Relaxed structures: TiCu

Biaxial strain was applied to TiCu in the (001) plane. Positive strain is tensile. The atoms and the rest of the lattice relaxed, so that the only stress is the imposed one.

TiCu (P4/nmm), +0.75% biaxial strain in the (001) plane, relaxed in PBEsol (GPAW) (doubtful):
{"group": "P4/nmm", "origin": 2, "cell": {"a": 3.105, "c": 5.794}, "sites": [["Cu", "2c", 0.25, 0.25, 0.8894], ["Ti", "2c", 0.25, 0.25, 0.355]]}

TiCu (P4/nmm), +1.5% biaxial strain in the (001) plane, relaxed in PBEsol (GPAW) (doubtful):
{"group": "P4/nmm", "origin": 2, "cell": {"a": 3.128, "c": 5.749}, "sites": [["Cu", "2c", 0.25, 0.25, 0.8887], ["Ti", "2c", 0.25, 0.25, 0.3548]]}

TiCu (P4/nmm), +2.25% biaxial strain in the (001) plane, relaxed in PBEsol (GPAW) (doubtful):
{"group": "P4/nmm", "origin": 2, "cell": {"a": 3.151, "c": 5.708}, "sites": [["Cu", "2c", 0.25, 0.25, 0.888], ["Ti", "2c", 0.25, 0.25, 0.3547]]}

TiCu (P4/nmm), +2.25% biaxial strain in the (001) plane, other dimensions held, relaxed in PBEsol (GPAW) (doubtful):
{"group": "P4/nmm", "origin": 2, "cell": {"a": 3.151, "c": 5.843}, "sites": [["Cu", "2c", 0.25, 0.25, 0.8892], ["Ti", "2c", 0.25, 0.25, 0.3548]]}
